Relaxed structures: Mg4LaIr2

Films of Mg4LaIr2 with (100) faces were cut to different thicknesses. Each has the bulk's composition, and bare surfaces. Indices refer to the conventional cell of the ordered crystal (P42/mnm). The in-plane lattice was held at the bulk's, and all atoms relaxed.

The (100) surface of Mg4LaIr2 (P42/mnm), 4.2 Å film, relaxed in r2SCAN (VASP):
7
Lattice="8.3609 0 0 0 4.0653 0 0 0 16.1097" pbc="T T F"
Mg 6.726 2.033 5.875
Mg 0.529 0 6.747
Ir 6.199 0 7.354
La 4.18 2.033 8.055
Ir 2.162 0 8.756
Mg 7.832 0 9.363
Mg 1.635 2.033 10.235

The (100) surface of Mg4LaIr2 (P42/mnm), 4.2 Å film, relaxed in PBEsol (VASP):
7
Lattice="8.4033 0 0 0 3.9786 0 0 0 16.1097" pbc="T T F"
Mg 6.713 1.989 5.848
Mg 0.514 0 6.744
Ir 6.198 0 7.392
La 4.202 1.989 8.055
Ir 2.205 0 8.717
Mg 7.89 0 9.366
Mg 1.691 1.989 10.261

The (100) surface of Mg4LaIr2 (P42/mnm), 12.6 Å film, relaxed in r2SCAN (VASP):
21
Lattice="8.3609 0 0 0 4.0653 0 0 0 24.5128" pbc="T T F"
Mg 7.316 2.033 6.53
Ir 5.673 0 6.787
Mg 1.429 0 7.172
La 4.31 2.033 8.182
Mg 7.082 0 8.923
Mg 0.838 2.033 9.373
Ir 2.579 0 9.621
Ir 6.785 2.033 10.689
Mg 5.027 0 10.919
Mg 2.81 2.033 11.4
La 0 0 12.256
Mg 5.551 2.033 13.113
Mg 3.334 0 13.594
Ir 1.575 2.033 13.824
Ir 5.782 0 14.892
Mg 7.522 2.033 15.14
Mg 1.279 0 15.589
La 4.051 2.033 16.33
Mg 6.932 0 17.341
Ir 2.688 0 17.725
Mg 1.045 2.033 17.982

The (100) surface of Mg4LaIr2 (P42/mnm), 12.6 Å film, relaxed in PBEsol (VASP):
21
Lattice="8.4033 0 0 0 3.9786 0 0 0 24.5128" pbc="T T F"
Mg 7.339 1.989 6.492
Ir 5.645 0 6.79
Mg 1.51 0 7.131
La 4.331 1.989 8.19
Mg 7.114 0 8.898
Mg 0.858 1.989 9.361
Ir 2.645 0 9.592
Ir 6.88 1.989 10.714
Mg 5.067 0 10.903
Mg 2.801 1.989 11.404
La 0 0 12.256
Mg 5.603 1.989 13.109
Mg 3.336 0 13.61
Ir 1.523 1.989 13.799
Ir 5.758 0 14.921
Mg 7.545 1.989 15.152
Mg 1.289 0 15.614
La 4.072 1.989 16.323
Mg 6.893 0 17.382
Ir 2.758 0 17.722
Mg 1.064 1.989 18.021
